Relaxed structures: Pb2TaRuO6

Films of Pb2TaRuO6 with (11-20) faces were cut to different thicknesses. Each has the bulk's composition, and bare surfaces. Indices refer to the conventional cell of the ordered crystal (R-3). On the cubic axes of the simpler crystal in which Ru and Ta aren't told apart, (11-20) is of the type {110}. The in-plane lattice was held at the bulk's, and all atoms relaxed.

Pb2TaRuO6 (R-3), spin-polarized, relaxed in PBEsol:
{"group": "R-3", "cell": {"a": 5.649, "c": 13.666}, "sites": [["O", "18f", 0.0034, 0.5387, 0.2501], ["Pb", "6c", 0, 0, 0.2501], ["Ru", "3a", 0, 0, 0], ["Ta", "3b", 0, 0, 0.5]]}

The (11-20) surface of Pb2TaRuO6 (R-3), 5.6 Å film, spin-polarized, relaxed in r2SCAN:
20
Lattice="5.6355 0.0014 0 -0.09 8.0003 0 0 0 18.4703" pbc="T T F"
O 2.042 0.028 6.763
O 4.258 3.65 6.966
Pb 0.02 5.891 7.154
Pb 0.641 2.009 7.433
O 3.404 5.955 8.003
O 5.088 0.04 8.133
Ru 3.121 3.939 8.282
Ta 2.966 7.858 8.255
O 2.76 1.854 8.686
O 0.982 4.534 8.818
O 1.701 7.467 9.652
O 0.012 2.147 9.784
Ru 5.287 0.063 10.188
Ta 5.353 4.145 10.216
O 3.321 3.962 10.337
O 4.914 6.048 10.468
Pb 2.132 1.991 11.037
Pb 2.663 6.11 11.316
O 4.15 0.353 11.504
O 0.731 3.973 11.708

The (11-20) surface of Pb2TaRuO6 (R-3), 5.6 Å film, spin-polarized, relaxed in PBEsol:
20
Lattice="5.6028 -0.0007 0 -0.0923 7.9559 0 0 0 18.4703" pbc="T T F"
O 2.006 0.056 6.74
O 4.222 3.677 6.943
Pb 0.057 5.872 7.227
Pb 0.634 2.03 7.443
O 3.316 5.932 8.041
O 5.053 0.045 8.136
Ta 2.926 7.835 8.247
Ru 3.119 3.931 8.296
O 2.766 1.875 8.658
O 1.048 4.445 8.84
O 1.615 7.489 9.63
O -0.011 2.102 9.812
Ru 5.239 0.046 10.174
Ta 5.339 4.097 10.223
O 3.305 3.932 10.335
O 4.95 6.001 10.429
Pb 2.121 1.947 11.027
Pb 2.606 6.062 11.243
O 4.136 0.3 11.527
O 0.749 3.922 11.73

The (11-20) surface of Pb2TaRuO6 (R-3), 8.5 Å film, spin-polarized, relaxed in r2SCAN:
30
Lattice="5.6355 0.0014 0 -0.09 8.0003 0 0 0 21.2947" pbc="T T F"
O 2.591 3.695 5.969
O 0.962 0.215 7.029
O 2.851 6.158 7.31
Pb 5.509 2.243 7.647
Ru 2.775 3.991 7.617
Pb 5.231 5.943 7.605
O 3.194 1.768 7.876
Ta 2.459 7.925 7.94
O 4.359 7.488 9.053
O 1.408 4.347 9.325
O 4.205 4.358 9.268
O 1.622 7.711 9.575
O 5.603 2.036 10.067
Ru 0 0 10.647
Pb 2.732 2.113 10.61
Ta -0.045 4 10.647
Pb 2.813 5.889 10.685
O -0.058 5.966 11.227
O 3.924 0.29 11.72
O 1.341 3.644 12.026
O 4.138 3.654 11.97
O 1.187 0.514 12.242
Ta 3.087 0.077 13.355
O 2.352 6.234 13.419
Pb 0.037 5.758 13.648
Pb 0.315 2.059 13.69
Ru 2.771 4.01 13.677
O 2.694 1.844 13.985
O 4.584 7.787 14.266
O 2.955 4.307 15.325

The (11-20) surface of Pb2TaRuO6 (R-3), 8.5 Å film, spin-polarized, relaxed in PBEsol:
30
Lattice="5.6028 -0.0007 0 -0.0923 7.9559 0 0 0 21.2947" pbc="T T F"
O 2.648 3.662 5.986
O 0.972 0.18 7.026
O 2.8 6.071 7.376
Ru 2.774 3.958 7.645
Pb 5.238 5.887 7.639
Pb 5.503 2.211 7.683
O 3.127 1.79 7.918
Ta 2.462 7.866 7.974
O 4.334 7.485 9.05
O 1.38 4.307 9.284
O 4.132 4.279 9.29
O 1.584 7.693 9.599
O -0.011 2.015 10.112
Ru 0 0 10.647
Pb 2.715 2.114 10.577
Ta -0.046 3.978 10.647
Pb 2.796 5.841 10.717
O 5.521 5.94 11.183
O 3.926 0.262 11.696
O 4.131 3.648 12.011
O 1.379 3.676 12.005
O 1.176 0.47 12.245
Ta 3.048 0.089 13.321
O 2.383 6.166 13.376
Pb 0.007 5.744 13.612
Pb 0.273 2.068 13.655
Ru 2.736 3.998 13.65
O 2.71 1.885 13.919
O 4.539 7.775 14.269
O 2.863 4.294 15.309

The (11-20) surface of Pb2TaRuO6 (R-3), 11.3 Å film, spin-polarized, relaxed in r2SCAN:
40
Lattice="5.6355 0.0014 0 -0.09 8.0003 0 0 0 24.1191" pbc="T T F"
O 1.379 0.095 6.678
O 4.448 3.92 6.697
Pb -0.062 5.88 7.525
Pb -0.002 2.046 7.709
O 2.953 6.047 7.659
Ru 2.947 3.997 7.782
Ta 2.617 7.953 7.936
O 3.074 1.92 7.979
O 4.528 7.873 8.833
O 1.146 4.194 9.014
O 3.965 4.087 9.535
O 1.612 7.877 9.476
O 0.026 2.032 10.397
Ru 0 0.004 10.594
Pb 2.909 2.061 10.635
Ta 0.025 4.005 10.633
Pb 2.85 5.933 10.707
O 5.542 5.983 10.825
O 1.598 3.919 11.818
O 3.991 0.172 11.908
O 4.418 3.831 12.211
O 1.175 0.082 12.302
O 2.776 6.019 13.294
Pb 5.469 6.07 13.412
Pb 5.499 1.941 13.484
Ru 2.773 3.997 13.526
Ta 2.657 7.996 13.486
O 2.747 1.969 13.722
O 1.07 4.124 14.643
O 4.353 7.915 14.585
O 1.537 7.807 15.105
O 3.79 4.129 15.286
O 5.334 2.082 16.14
Ta 0.066 4.048 16.183
Ru 5.461 0.006 16.338
Pb 2.775 1.955 16.41
O 5.365 5.956 16.46
Pb 2.745 6.121 16.594
O 3.961 0.083 17.423
O 1.394 3.906 17.441

The (11-20) surface of Pb2TaRuO6 (R-3), 11.3 Å film, spin-polarized, relaxed in PBEsol:
40
Lattice="5.6028 -0.0007 0 -0.0923 7.9559 0 0 0 24.1191" pbc="T T F"
O 1.355 0.065 6.719
O 4.362 3.905 6.706
Pb -0.049 5.918 7.582
Pb 0.009 2.024 7.728
O 2.896 6.006 7.768
Ru 2.939 3.986 7.858
O 3.019 1.93 8.013
Ta 2.603 7.928 7.994
O 4.55 7.864 8.782
O 1.161 4.122 9.031
O 1.593 7.871 9.54
O 3.88 4.03 9.561
O 0.005 2.017 10.455
Ru 5.6 0.005 10.618
Ta 0.033 3.985 10.637
Pb 2.875 2.051 10.685
Pb 2.83 5.912 10.746
O 5.509 5.954 10.756
O 1.58 3.925 11.836
O 4.005 0.11 11.906
O 4.353 3.867 12.213
O 1.175 0.053 12.283
Pb 5.483 1.926 13.434
O 2.756 5.978 13.363
Pb 5.436 6.02 13.374
Ru 2.758 3.972 13.501
Ta 2.63 7.948 13.482
O 2.75 1.96 13.664
O 1.07 4.063 14.579
O 4.386 7.903 14.558
O 1.502 7.811 15.088
O 3.716 4.069 15.337
O 5.339 2.047 16.106
Ta 0.06 4.006 16.126
Ru 5.327 7.947 16.261
Pb 2.746 1.953 16.391
O 5.37 5.927 16.351
Pb 2.712 6.015 16.537
O 3.996 0.072 17.413
O 1.4 3.913 17.4
